Relaxed structures: MnIr3

One point defect at a time was put into MnIr3: Ir-on-Mn antisite; B interstitial; N interstitial. The perfect cell has 32 atoms. Its lattice was held, and the atoms relaxed.

A neutral Ir-on-Mn antisite in MnIr3 (I4/mmm), 32-atom cell, spin-polarized, relaxed in r2SCAN:
{"group": "I4/mmm", "cell": {"a": 7.631, "c": 15.33}, "sites": [["Ir", "2a", 0, 0, 0], ["Ir", "4d", 0, 0.5, 0.25], ["Ir", "4e", 0, 0, 0.2511], ["Ir", "8h", 0.248, 0.248, 0], ["Ir", "16n", 0, 0.2495, 0.3765], ["Ir", "16n", 0, 0.2514, 0.1256], ["Mn", "2b", 0, 0, 0.5], ["Mn", "4c", 0, 0.5, 0], ["Mn", "8f", 0.25, 0.25, 0.25]]}

A neutral Ir-on-Mn antisite in MnIr3 (I4/mmm), 32-atom cell, spin-polarized, relaxed in PBEsol:
{"group": "I4/mmm", "cell": {"a": 7.547, "c": 15.106}, "sites": [["Ir", "2a", 0, 0, 0], ["Ir", "4d", 0, 0.5, 0.25], ["Ir", "4e", 0, 0, 0.2503], ["Ir", "8h", 0.2489, 0.2489, 0.5], ["Ir", "16n", 0, 0.2493, 0.3753], ["Ir", "16n", 0, 0.252, 0.1264], ["Mn", "2b", 0, 0, 0.5], ["Mn", "4c", 0, 0.5, 0], ["Mn", "8f", 0.25, 0.25, 0.25]]}

A neutral B interstitial in MnIr3 (I4/mmm), 32-atom cell, spin-polarized, relaxed in r2SCAN:
{"group": "Immm", "cell": {"a": 7.631, "b": 7.631, "c": 15.33}, "sites": [["B", "2b", 0, 0.5, 0.5], ["Ir", "4e", 0.2344, 0, 0], ["Ir", "4f", 0.2469, 0.5, 0], ["Ir", "4i", 0, 0, 0.1261], ["Ir", "4i", 0, 0, 0.3735], ["Ir", "4j", 0, 0.5, 0.1255], ["Ir", "4j", 0, 0.5, 0.3679], ["Ir", "8l", 0, 0.2483, 0.25], ["Ir", "16o", 0.2484, 0.252, 0.1257], ["Mn", "4g", 0, 0.2548, 0], ["Mn", "4h", 0, 0.2288, 0.5], ["Mn", "8m", 0.2496, 0, 0.2501]]}

A neutral B interstitial in MnIr3 (I4/mmm), 32-atom cell, spin-polarized, relaxed in PBEsol:
{"group": "Immm", "cell": {"a": 7.547, "b": 7.547, "c": 15.106}, "sites": [["B", "2b", 0, 0.5, 0.5], ["Ir", "4e", 0.2317, 0, 0], ["Ir", "4f", 0.2498, 0.5, 0], ["Ir", "4i", 0, 0, 0.1271], ["Ir", "4i", 0, 0, 0.3753], ["Ir", "4j", 0, 0.5, 0.1243], ["Ir", "4j", 0, 0.5, 0.3656], ["Ir", "8l", 0, 0.2479, 0.2498], ["Ir", "16o", 0.2491, 0.2517, 0.1256], ["Mn", "4g", 0, 0.2542, 0], ["Mn", "4h", 0, 0.2329, 0.5], ["Mn", "8m", 0.2497, 0, 0.2498]]}

A neutral N interstitial in MnIr3 (I4/mmm), 32-atom cell, spin-polarized, relaxed in r2SCAN:
{"group": "Immm", "cell": {"a": 7.631, "b": 7.631, "c": 15.33}, "sites": [["Ir", "4e", 0.2488, 0.5, 0.5], ["Ir", "4f", 0.2331, 0, 0.5], ["Ir", "4i", 0, 0, 0.1253], ["Ir", "4i", 0, 0, 0.3752], ["Ir", "4j", 0, 0.5, 0.133], ["Ir", "4j", 0, 0.5, 0.3754], ["Ir", "8l", 0, 0.2488, 0.2502], ["Ir", "16o", 0.2484, 0.2526, 0.3741], ["Mn", "4g", 0, 0.2412, 0], ["Mn", "4h", 0, 0.2554, 0.5], ["Mn", "8m", 0.2497, 0, 0.25], ["N", "2d", 0, 0.5, 0]]}

A neutral N interstitial in MnIr3 (I4/mmm), 32-atom cell, spin-polarized, relaxed in PBEsol:
{"group": "Immm", "cell": {"a": 7.547, "b": 7.547, "c": 15.106}, "sites": [["Ir", "4e", 0.25, 0, 0], ["Ir", "4f", 0.2317, 0, 0.5], ["Ir", "4i", 0, 0, 0.1242], ["Ir", "4i", 0, 0, 0.3734], ["Ir", "4j", 0, 0.5, 0.1343], ["Ir", "4j", 0, 0.5, 0.3757], ["Ir", "8l", 0, 0.2479, 0.2501], ["Ir", "16o", 0.2485, 0.2524, 0.3739], ["Mn", "4g", 0, 0.2442, 0], ["Mn", "4h", 0, 0.254, 0.5], ["Mn", "8m", 0.2499, 0.5, 0.2495], ["N", "2d", 0, 0.5, 0]]}
